Computed properties of CsRbO2 (Pmmn)

CsRbO2 was built from RbO (Immm) by making a 1 + 1 superlattice of Rb and Cs (001) planes.

The geometry is from PBEsol (VASP, 520 eV cutoff) under symmetry constraints. Single-point runs followed with the hybrid HSE06@PBE (GPAW) and r2SCAN (Quantum ESPRESSO). Values from the machine-learned potential MACE-MPA-0+D3(BJ) follow a separate relaxation.

Computing times, on virtual CPUs of a shared server
Method | k-points | One run
PBEsol (VASP) | 6×4×4 | not given
r2SCAN (Quantum ESPRESSO) | 6×4×4 | 6.9 min on 8 CPUs
HSE06@PBE (GPAW) | 3×2×2 | not given
MACE-MPA-0+D3(BJ) | n/a | under 1 s on 1 CPU
One run is the wall time to compute the 8-atom cell from scratch, at fixed geometry with those k-points, plus any analysis of its bands, orbitals and charges, which differs between methods.

The HSE06@PBE k-mesh misses a band edge, which was reached by a step of 0.16 eV along the PBEsol bands. In PBEsol, the conduction edge lies off the points of symmetry and was only roughly located, which at times puts the electron mass 10% or more off.

The crystal is orthorhombic, Pmmn (No. 59, origin choice 1), with a = 4.228 Å, b = 6.159 Å, c = 7.220 Å. Its sites are O 4e (0, 0.378, 0.737); Cs 2a (0, 0, 0.007); Rb 2a (0, 0, 0.496). Cs has 6 O at 2.91 to 3.04 Å; Rb has 6 O at 2.80 to 2.91 Å.

At 0 K, MACE-MPA-0+D3(BJ) finds no imaginary vibration in a supercell of 32 atoms.

Property | Method and value
Band gap (eV) | PBEsol gives 1.80, HSE06@PBE gives 3.51, r2SCAN gives 2.20
Formation energy (eV/atom) | PBEsol gives −1.107, MACE-MPA-0+D3(BJ) gives −1.233
Volume per atom (Å³) | PBEsol gives 23.50, MACE-MPA-0+D3(BJ) gives 25.24
Bulk modulus (GPa) | MACE-MPA-0+D3(BJ) gives 24
Harmonic-mean electron mass (m_e) | PBEsol gives 0.611
Harmonic-mean hole mass (m_e) | PBEsol gives 2.17

In PBEsol the gap is indirect; the valence edge is mainly O p. Local-orbital PBE in the program CP2K disagrees on the harmonic-mean hole mass, giving 2.79 m_e.